Relaxed structures: Ag2CO3

In Ag2CO3, a fraction x of the O atoms was replaced by S. Every composition used one cell of 12 atoms with 6 of these sites, and the atoms and the lattice relaxed.

Ag2CO3 (P21/m), relaxed in r2SCAN+D4 (our DFT code):
{"group": "P2_1/m", "cell": {"a": 3.131, "b": 9.607, "c": 4.874, "beta": 92.4}, "sites": [["Ag", "4f", 0.2351, 0.5726, 0.1999], ["C", "2e", 0.2159, 0.25, 0.2839], ["O", "2e", 0.0484, 0.25, 0.0362], ["O", "4f", 0.2996, 0.1344, 0.406]]}

Ag2CO3 (P21/m), relaxed in HSEsol (our DFT code):
{"group": "P2_1/m", "cell": {"a": 3.221, "b": 9.557, "c": 4.872, "beta": 94.93}, "sites": [["Ag", "4f", 0.2323, 0.5723, 0.207], ["C", "2e", 0.1971, 0.25, 0.2807], ["O", "2e", 0.0087, 0.25, 0.0372], ["O", "4f", 0.2896, 0.1346, 0.4017]]}

Ag4C2SO5 (Pm), unstable to distortion according to a learned potential, relaxed in PBEsol (our DFT code):
{"group": "Pm", "cell": {"a": 3.311, "b": 9.643, "c": 5.205, "beta": 97.38}, "sites": [["Ag", "2c", 0.2625, 0.3071, 0.1865], ["Ag", "2c", 0.7392, 0.1722, 0.8084], ["C", "1a", 0.3017, 0, 0.2716], ["C", "1b", 0.6817, 0.5, 0.6988], ["O", "1a", 0.1235, 0, 0.0324], ["O", "2c", 0.3942, 0.115, 0.3897], ["O", "2c", 0.6133, 0.3832, 0.5946], ["S", "1b", 0.8748, 0.5, 0.0386]]}

Ag4C2SO5 (Pm), unstable to distortion according to a learned potential, relaxed in r2SCAN+D4 (our DFT code):
{"group": "Pm", "cell": {"a": 3.307, "b": 9.619, "c": 5.082, "beta": 92.24}, "sites": [["Ag", "2c", 0.2385, 0.306, 0.1911], ["Ag", "2c", 0.7641, 0.1687, 0.8009], ["C", "1a", 0.2808, 0, 0.2895], ["C", "1b", 0.7037, 0.5, 0.6817], ["O", "1a", 0.1531, 0, 0.0452], ["O", "2c", 0.3481, 0.115, 0.412], ["O", "2c", 0.6373, 0.3832, 0.5789], ["S", "1b", 0.8864, 0.5, 0.0176]]}

Ag4C2SO5 (Pm), unstable to distortion according to a learned potential, relaxed in HSEsol (our DFT code):
{"group": "Pm", "cell": {"a": 3.455, "b": 9.565, "c": 5.184, "beta": 97.95}, "sites": [["Ag", "2c", 0.2484, 0.3114, 0.1964], ["Ag", "2c", 0.7635, 0.1696, 0.7959], ["C", "1a", 0.3156, 0, 0.2604], ["C", "1b", 0.6646, 0.5, 0.7121], ["O", "1a", 0.1337, 0, 0.0251], ["O", "2c", 0.41, 0.1146, 0.3768], ["O", "2c", 0.5989, 0.3836, 0.6069], ["S", "1b", 0.8446, 0.5, 0.0504]]}

Ag4C2S3O3 (Pm), relaxed in PBEsol (our DFT code):
{"group": "Pm", "cell": {"a": 4.352, "b": 10.668, "c": 4.698, "beta": 101.85}, "sites": [["Ag", "2c", 0.2272, 0.1781, 0.1863], ["Ag", "2c", 0.6776, 0.296, 0.8687], ["C", "1a", 0.6671, 0, 0.7257], ["C", "1b", 0.3168, 0.5, 0.1871], ["O", "1b", 0.074, 0.5, 0.0046], ["O", "2c", 0.5839, 0.1053, 0.6168], ["S", "1a", 0.911, 0, 0.085], ["S", "2c", 0.5268, 0.3618, 0.327]]}

Ag4C2S3O3 (Pm), relaxed in BEEF-vdW (VASP) (doubtful: it relaxed to a cell whose proportions differ from the given one's by over 8%):
{"group": "Pm", "cell": {"a": 4.715, "b": 10.84, "c": 4.94, "beta": 104.23}, "sites": [["Ag", "2c", 0.2203, 0.1784, 0.1854], ["Ag", "2c", 0.6671, 0.2973, 0.8657], ["C", "1a", 0.6755, 0, 0.7386], ["C", "1b", 0.3215, 0.5, 0.178], ["O", "1b", 0.0841, 0.5, 0.0076], ["O", "2c", 0.5963, 0.1039, 0.6298], ["S", "1a", 0.906, 0, 0.0937], ["S", "2c", 0.5228, 0.3631, 0.3101]]}

Ag4C2S3O3 (Pm), relaxed in r2SCAN+D4 (our DFT code):
{"group": "Pm", "cell": {"a": 4.014, "b": 10.719, "c": 4.86, "beta": 99.45}, "sites": [["Ag", "2c", 0.2332, 0.1741, 0.1911], ["Ag", "2c", 0.6964, 0.3019, 0.8561], ["C", "1a", 0.6401, 0, 0.7296], ["C", "1b", 0.3339, 0.5, 0.1876], ["O", "1b", 0.1006, 0.5, 0.9922], ["O", "2c", 0.5601, 0.1046, 0.6251], ["S", "1a", 0.8708, 0, 0.0817], ["S", "2c", 0.5376, 0.3625, 0.3322]]}

Ag4C2S5O (P1), relaxed in PBEsol (our DFT code):
12
Lattice="4.0568 -0.1247 -0.2766 -0.3396 10.6462 -0.1522 -0.6667 -0.0552 5.4572" pbc="T T T"
S 3.42 2.533 -0.162
Ag 0.377 6.013 0.839
Ag 0.006 9.823 1.151
C 0.276 2.714 1.56
S 0.82 1.321 2.363
S 0.559 4.23 2.352
S 2.225 9.158 2.651
O 2.328 6.571 3.015
C 2.693 7.668 3.46
Ag 2.723 4.359 3.777
Ag 3.129 0.463 4.079
S -0.252 7.946 5.087

Ag4C2S5O (P1), relaxed in r2SCAN+D4 (our DFT code):
12
Lattice="3.9042 -0.1109 -0.2621 -0.2979 10.7813 -0.2772 -0.6145 -0.1195 5.5833" pbc="T T T"
S 3.29 2.604 -0.179
Ag 0.421 6.122 0.839
Ag -0.132 9.985 1.025
C 0.286 2.745 1.533
S 0.677 4.253 2.278
S 0.751 1.341 2.358
S 2.109 9.169 2.696
O 2.396 6.6 2.994
C 2.664 7.703 3.48
Ag 2.79 4.393 3.877
Ag 2.916 0.406 4.205
S -0.218 7.985 5.158

Ag4C2S5O (P1), relaxed in HSEsol (our DFT code):
12
Lattice="4.1737 -0.117 -0.2973 -0.3272 10.6565 -0.1667 -0.7139 -0.0645 5.4737" pbc="T T T"
S 3.563 2.552 -0.186
Ag 0.404 6.038 0.832
Ag 0.008 9.787 1.21
C 0.289 2.721 1.547
S 0.848 1.346 2.332
S 0.574 4.233 2.333
S 2.29 9.157 2.636
O 2.367 6.596 3.04
C 2.757 7.678 3.45
Ag 2.788 4.35 3.703
Ag 3.184 0.441 4.099
S -0.278 7.953 5.063

Ag2CS3 (P21/m), relaxed in PBEsol (our DFT code):
{"group": "P2_1/m", "cell": {"a": 4.029, "b": 11.08, "c": 5.463, "beta": 99.68}, "sites": [["Ag", "4f", 0.1137, 0.5689, 0.2234], ["C", "2e", 0.142, 0.25, 0.2856], ["S", "2e", 0.1346, 0.75, 0.9888], ["S", "4f", 0.273, 0.1188, 0.4372]]}

Ag2CS3 (P21/m), relaxed in BEEF-vdW (VASP):
{"group": "P2_1/m", "cell": {"a": 4.316, "b": 11.319, "c": 5.775, "beta": 100.46}, "sites": [["Ag", "4f", 0.1043, 0.5674, 0.2191], ["C", "2e", 0.1332, 0.25, 0.2778], ["S", "2e", 0.1231, 0.75, 0.9882], ["S", "4f", 0.2586, 0.122, 0.4239]]}

Ag2CS3 (P21/m), relaxed in r2SCAN+D4 (our DFT code):
{"group": "P2_1/m", "cell": {"a": 3.915, "b": 11.235, "c": 5.563, "beta": 98.33}, "sites": [["Ag", "4f", 0.1086, 0.5673, 0.219], ["C", "2e", 0.1431, 0.25, 0.2774], ["S", "2e", 0.1287, 0.75, 0.9917], ["S", "4f", 0.277, 0.1208, 0.4231]]}

Ag2CS3 (P21/m), relaxed in HSEsol (our DFT code):
{"group": "P2_1/m", "cell": {"a": 4.081, "b": 11.119, "c": 5.497, "beta": 99.62}, "sites": [["Ag", "4f", 0.1123, 0.5695, 0.2263], ["C", "2e", 0.1441, 0.25, 0.2832], ["S", "2e", 0.1257, 0.75, 0.9874], ["S", "4f", 0.2757, 0.1201, 0.431]]}
